Relaxed structures: AuCu

Films of AuCu with (100) faces were cut to different thicknesses. Each has the bulk's composition, and bare surfaces. Indices refer to the conventional cell of the ordered crystal (Pmmn). On the tetragonal axes of the simpler crystal in which Cu and Au aren't told apart, (100) is of the type {100}. The in-plane lattice was held at the bulk's, and all atoms relaxed.

AuCu (Pmmn), relaxed in PBEsol (GPAW) (doubtful):
{"group": "Pmmn", "origin": 2, "cell": {"a": 2.822, "b": 3.566, "c": 5.784}, "sites": [["Au", "2a", 0.25, 0.25, 0.6519], ["Cu", "2a", 0.25, 0.25, 0.1081]]}

The (100) surface of AuCu (Pmmn), 4.2 Å film, relaxed in PBEsol (GPAW):
6
Lattice="3.5675 0 0 0 5.7812 0 0 0 15.7973" pbc="T T F"
Au 1.784 2.007 6.46
Cu 1.784 5.168 6.672
Cu 0 0.678 7.899
Au 0 3.696 7.899
Cu 1.784 5.168 9.125
Au 1.784 2.007 9.337

The (100) surface of AuCu (Pmmn), 5.6 Å film, relaxed in PBEsol (GPAW):
8
Lattice="3.5675 0 0 0 5.7812 0 0 0 17.1959" pbc="T T F"
Au 1.784 2.001 6.515
Cu 1.784 5.23 6.714
Au 0 3.719 7.738
Cu 0 0.69 7.932
Cu 1.784 5.091 9.264
Au 1.784 2.062 9.457
Cu 0 0.551 10.482
Au 0 3.781 10.681

The (100) surface of AuCu (Pmmn), 7.0 Å film, relaxed in PBEsol (GPAW):
10
Lattice="3.5675 0 0 0 5.7812 0 0 0 18.5945" pbc="T T F"
Au 1.784 1.995 6.466
Cu 1.784 5.209 6.711
Au 0 3.72 7.791
Cu 0 0.65 7.931
Au 1.784 2.048 9.297
Cu 1.784 5.092 9.297
Cu 0 0.65 10.663
Au 0 3.72 10.804
Cu 1.784 5.209 11.884
Au 1.784 1.995 12.129

The (100) surface of AuCu (Pmmn), 8.4 Å film, relaxed in PBEsol (GPAW):
12
Lattice="3.5675 0 0 0 5.7812 0 0 0 19.9931" pbc="T T F"
Au 1.784 1.994 6.488
Cu 1.784 5.215 6.706
Au 0 3.72 7.755
Cu 0 0.655 7.924
Au 1.784 2.024 9.341
Cu 1.784 5.133 9.284
Cu 0 0.648 10.709
Au 0 3.757 10.652
Cu 1.784 5.126 12.069
Au 1.784 2.061 12.238
Cu 0 0.567 13.287
Au 0 3.787 13.505
